Relaxed structures: Cd2Hg3S2Te3

In Cd2Hg3S2Te3, a fraction x of the Cd atoms was replaced by Zn. Every composition used one cell of 20 atoms with 4 of these sites, and the atoms and the lattice relaxed.

Cd2Hg3S2Te3 (Cm), relaxed in r2SCAN (VASP) (doubtful: the k-mesh, or the interpolation on it, may be too coarse):
{"group": "Cm", "cell": {"a": 7.711, "b": 4.471, "c": 18.38, "beta": 97.91}, "sites": [["Cd", "2a", 0.0998, 0.5, 0.8007], ["Cd", "2a", 0.4919, 0.5, 0.9761], ["Hg", "2a", 0.2086, 0, 0.6239], ["Hg", "2a", 0.3018, 0.5, 0.4064], ["Hg", "2a", 0.3966, 0, 0.1904], ["S", "2a", 0.0541, 0.5, 0.6608], ["S", "2a", 0.4453, 0.5, 0.8367], ["Te", "2a", 0.1556, 0, 0.4671], ["Te", "2a", 0.2508, 0.5, 0.2518], ["Te", "2a", 0.3456, 0, 0.0361]]}

Cd2Hg3S2Te3 (Cm), relaxed in PBEsol (VASP) (doubtful: the k-mesh, or the interpolation on it, may be too coarse):
{"group": "Cm", "cell": {"a": 7.635, "b": 4.432, "c": 18.218, "beta": 97.87}, "sites": [["Cd", "2a", 0.0088, 0, 0.0241], ["Cd", "2a", 0.4001, 0, 0.1991], ["Hg", "2a", 0.1034, 0.5, 0.8096], ["Hg", "2a", 0.1979, 0, 0.5937], ["Hg", "2a", 0.2914, 0.5, 0.376], ["S", "2a", 0.0547, 0, 0.1635], ["S", "2a", 0.4458, 0, 0.3393], ["Te", "2a", 0.1548, 0.5, 0.9638], ["Te", "2a", 0.2491, 0, 0.7481], ["Te", "2a", 0.344, 0.5, 0.5328]]}

Cd2Hg3S2Te3 (Cm), relaxed in SG4 (VASP) (doubtful: the k-mesh, or the interpolation on it, may be too coarse):
{"group": "Cm", "cell": {"a": 7.627, "b": 4.431, "c": 18.216, "beta": 97.84}, "sites": [["Cd", "2a", 0.0089, 0, 0.0244], ["Cd", "2a", 0.4, 0, 0.1991], ["Hg", "2a", 0.1038, 0.5, 0.8096], ["Hg", "2a", 0.1982, 0, 0.5937], ["Hg", "2a", 0.291, 0.5, 0.3758], ["S", "2a", 0.0545, 0, 0.1637], ["S", "2a", 0.4456, 0, 0.3394], ["Te", "2a", 0.1547, 0.5, 0.9637], ["Te", "2a", 0.2492, 0, 0.748], ["Te", "2a", 0.3441, 0.5, 0.5327]]}

ZnCd3Hg6S4Te6 (Pm), relaxed in PBEsol (VASP):
{"group": "Pm", "cell": {"a": 7.602, "b": 4.393, "c": 18.073, "beta": 98.06}, "sites": [["Cd", "1a", 0.6021, 0, 0.8035], ["Cd", "1b", 0.1001, 0.5, 0.8065], ["Cd", "1b", 0.4942, 0.5, 0.9785], ["Hg", "1a", 0.2088, 0, 0.627], ["Hg", "1a", 0.3911, 0, 0.1881], ["Hg", "1a", 0.8006, 0, 0.4007], ["Hg", "1b", 0.3027, 0.5, 0.4085], ["Hg", "1b", 0.7097, 0.5, 0.6241], ["Hg", "1b", 0.8992, 0.5, 0.1829], ["S", "1a", 0.5561, 0, 0.6621], ["S", "1a", 0.9476, 0, 0.8462], ["S", "1b", 0.054, 0.5, 0.6652], ["S", "1b", 0.4461, 0.5, 0.8377], ["Te", "1a", 0.1524, 0, 0.469], ["Te", "1a", 0.3282, 0, 0.0327], ["Te", "1a", 0.7496, 0, 0.2457], ["Te", "1b", 0.2491, 0.5, 0.2527], ["Te", "1b", 0.6591, 0.5, 0.4661], ["Te", "1b", 0.858, 0.5, 0.0276], ["Zn", "1a", 0.9911, 0, 0.9753]]}

ZnCd3Hg6S4Te6 (Pm), relaxed in SG4 (VASP):
{"group": "Pm", "cell": {"a": 7.598, "b": 4.389, "c": 18.067, "beta": 98.07}, "sites": [["Cd", "1a", 0.602, 0, 0.8036], ["Cd", "1b", 0.1002, 0.5, 0.8068], ["Cd", "1b", 0.494, 0.5, 0.9783], ["Hg", "1a", 0.209, 0, 0.6273], ["Hg", "1a", 0.3908, 0, 0.1881], ["Hg", "1a", 0.8005, 0, 0.4002], ["Hg", "1b", 0.3031, 0.5, 0.4089], ["Hg", "1b", 0.7099, 0.5, 0.6243], ["Hg", "1b", 0.8999, 0.5, 0.1827], ["S", "1a", 0.5561, 0, 0.6621], ["S", "1a", 0.9474, 0, 0.8459], ["S", "1b", 0.0541, 0.5, 0.6652], ["S", "1b", 0.4459, 0.5, 0.8375], ["Te", "1a", 0.1521, 0, 0.4692], ["Te", "1a", 0.3275, 0, 0.0327], ["Te", "1a", 0.7496, 0, 0.2454], ["Te", "1b", 0.2493, 0.5, 0.2531], ["Te", "1b", 0.6597, 0.5, 0.4662], ["Te", "1b", 0.858, 0.5, 0.0274], ["Zn", "1a", 0.9907, 0, 0.975]]}

ZnCdHg3S2Te3 (Pm), relaxed in PBEsol (VASP):
{"group": "Pm", "cell": {"a": 7.552, "b": 4.35, "c": 17.993, "beta": 98.24}, "sites": [["Cd", "1b", 0.101, 0.5, 0.8076], ["Cd", "1b", 0.4964, 0.5, 0.9721], ["Hg", "1a", 0.2131, 0, 0.6287], ["Hg", "1a", 0.3894, 0, 0.1819], ["Hg", "1a", 0.8006, 0, 0.4037], ["Hg", "1b", 0.3041, 0.5, 0.4068], ["Hg", "1b", 0.7093, 0.5, 0.6293], ["Hg", "1b", 0.8985, 0.5, 0.1854], ["S", "1a", 0.5596, 0, 0.6716], ["S", "1a", 0.9291, 0, 0.8438], ["S", "1b", 0.0561, 0.5, 0.6662], ["S", "1b", 0.461, 0.5, 0.831], ["Te", "1a", 0.1558, 0, 0.4703], ["Te", "1a", 0.3254, 0, 0.0266], ["Te", "1a", 0.7458, 0, 0.2482], ["Te", "1b", 0.2525, 0.5, 0.2511], ["Te", "1b", 0.6588, 0.5, 0.4709], ["Te", "1b", 0.8568, 0.5, 0.0295], ["Zn", "1a", 0.6041, 0, 0.8017], ["Zn", "1a", 0.9829, 0, 0.9736]]}

ZnCdHg3S2Te3 (Pm), relaxed in SG4 (VASP):
{"group": "Pm", "cell": {"a": 7.547, "b": 4.344, "c": 17.984, "beta": 98.26}, "sites": [["Cd", "1b", 0.1011, 0.5, 0.8082], ["Cd", "1b", 0.4972, 0.5, 0.9718], ["Hg", "1a", 0.2126, 0, 0.6289], ["Hg", "1a", 0.3881, 0, 0.181], ["Hg", "1a", 0.8002, 0, 0.4032], ["Hg", "1b", 0.3053, 0.5, 0.4073], ["Hg", "1b", 0.7096, 0.5, 0.6299], ["Hg", "1b", 0.9, 0.5, 0.1859], ["S", "1a", 0.5592, 0, 0.6715], ["S", "1a", 0.9282, 0, 0.8434], ["S", "1b", 0.0562, 0.5, 0.6666], ["S", "1b", 0.461, 0.5, 0.8306], ["Te", "1a", 0.1554, 0, 0.4704], ["Te", "1a", 0.3246, 0, 0.026], ["Te", "1a", 0.7449, 0, 0.2478], ["Te", "1b", 0.2539, 0.5, 0.2515], ["Te", "1b", 0.6601, 0.5, 0.4713], ["Te", "1b", 0.8574, 0.5, 0.0298], ["Zn", "1a", 0.6034, 0, 0.8016], ["Zn", "1a", 0.9816, 0, 0.9731]]}

Zn3CdHg6S4Te6 (Pm), unstable to distortion according to a learned potential, relaxed in PBEsol (VASP):
{"group": "Pm", "cell": {"a": 7.485, "b": 4.323, "c": 17.925, "beta": 97.99}, "sites": [["Cd", "1b", 0.4915, 0.5, 0.9714], ["Hg", "1a", 0.211, 0, 0.6331], ["Hg", "1a", 0.3892, 0, 0.1852], ["Hg", "1a", 0.8005, 0, 0.4011], ["Hg", "1b", 0.3035, 0.5, 0.4106], ["Hg", "1b", 0.7117, 0.5, 0.6301], ["Hg", "1b", 0.8993, 0.5, 0.179], ["S", "1a", 0.5596, 0, 0.6722], ["S", "1a", 0.9456, 0, 0.838], ["S", "1b", 0.057, 0.5, 0.6749], ["S", "1b", 0.4431, 0.5, 0.8299], ["Te", "1a", 0.153, 0, 0.4749], ["Te", "1a", 0.3268, 0, 0.0297], ["Te", "1a", 0.7501, 0, 0.2461], ["Te", "1b", 0.2491, 0.5, 0.2544], ["Te", "1b", 0.662, 0.5, 0.4717], ["Te", "1b", 0.857, 0.5, 0.0236], ["Zn", "1a", 0.6001, 0, 0.8019], ["Zn", "1a", 0.9891, 0, 0.9679], ["Zn", "1b", 0.1011, 0.5, 0.8044]]}

Zn3CdHg6S4Te6 (Pm), unstable to distortion according to a learned potential, relaxed in SG4 (VASP):
{"group": "Pm", "cell": {"a": 7.478, "b": 4.315, "c": 17.922, "beta": 97.99}, "sites": [["Cd", "1b", 0.4913, 0.5, 0.971], ["Hg", "1a", 0.2113, 0, 0.6336], ["Hg", "1a", 0.3881, 0, 0.1852], ["Hg", "1a", 0.7999, 0, 0.4002], ["Hg", "1b", 0.3041, 0.5, 0.4114], ["Hg", "1b", 0.7121, 0.5, 0.6304], ["Hg", "1b", 0.9005, 0.5, 0.1787], ["S", "1a", 0.5597, 0, 0.6722], ["S", "1a", 0.9454, 0, 0.8375], ["S", "1b", 0.0572, 0.5, 0.6751], ["S", "1b", 0.443, 0.5, 0.8296], ["Te", "1a", 0.1519, 0, 0.4753], ["Te", "1a", 0.3262, 0, 0.0297], ["Te", "1a", 0.7497, 0, 0.2455], ["Te", "1b", 0.2493, 0.5, 0.2551], ["Te", "1b", 0.663, 0.5, 0.4719], ["Te", "1b", 0.8572, 0.5, 0.0234], ["Zn", "1a", 0.6001, 0, 0.802], ["Zn", "1a", 0.9888, 0, 0.9673], ["Zn", "1b", 0.1012, 0.5, 0.8048]]}

Zn2Hg3S2Te3 (Cm), relaxed in r2SCAN (VASP) (doubtful: the k-mesh, or the interpolation on it, may be too coarse):
{"group": "Cm", "cell": {"a": 7.457, "b": 4.336, "c": 17.969, "beta": 97.76}, "sites": [["Hg", "2a", 0.1096, 0.5, 0.823], ["Hg", "2a", 0.1992, 0, 0.5962], ["Hg", "2a", 0.2888, 0.5, 0.3674], ["S", "2a", 0.0529, 0, 0.1602], ["S", "2a", 0.4402, 0, 0.3228], ["Te", "2a", 0.1597, 0.5, 0.9789], ["Te", "2a", 0.2516, 0, 0.7521], ["Te", "2a", 0.3421, 0.5, 0.5261], ["Zn", "2a", 0.0105, 0, 0.0299], ["Zn", "2a", 0.3954, 0, 0.1935]]}

Zn2Hg3S2Te3 (Cm), relaxed in PBEsol (VASP) (doubtful: the k-mesh, or the interpolation on it, may be too coarse):
{"group": "Cm", "cell": {"a": 7.398, "b": 4.302, "c": 17.819, "beta": 97.77}, "sites": [["Hg", "2a", 0.2113, 0, 0.6328], ["Hg", "2a", 0.301, 0.5, 0.404], ["Hg", "2a", 0.3916, 0, 0.1773], ["S", "2a", 0.0596, 0.5, 0.6767], ["S", "2a", 0.4459, 0.5, 0.8392], ["Te", "2a", 0.1582, 0, 0.474], ["Te", "2a", 0.2493, 0.5, 0.248], ["Te", "2a", 0.3405, 0, 0.0212], ["Zn", "2a", 0.1031, 0.5, 0.807], ["Zn", "2a", 0.4895, 0.5, 0.9699]]}

Zn2Hg3S2Te3 (Cm), relaxed in SG4 (VASP) (doubtful: the k-mesh, or the interpolation on it, may be too coarse):
{"group": "Cm", "cell": {"a": 7.386, "b": 4.296, "c": 17.814, "beta": 97.75}, "sites": [["Hg", "2a", 0.1085, 0.5, 0.823], ["Hg", "2a", 0.1986, 0, 0.5961], ["Hg", "2a", 0.2889, 0.5, 0.3668], ["S", "2a", 0.0542, 0, 0.1612], ["S", "2a", 0.4405, 0, 0.3231], ["Te", "2a", 0.1595, 0.5, 0.979], ["Te", "2a", 0.2505, 0, 0.7519], ["Te", "2a", 0.3413, 0.5, 0.5257], ["Zn", "2a", 0.0106, 0, 0.0305], ["Zn", "2a", 0.3974, 0, 0.1927]]}
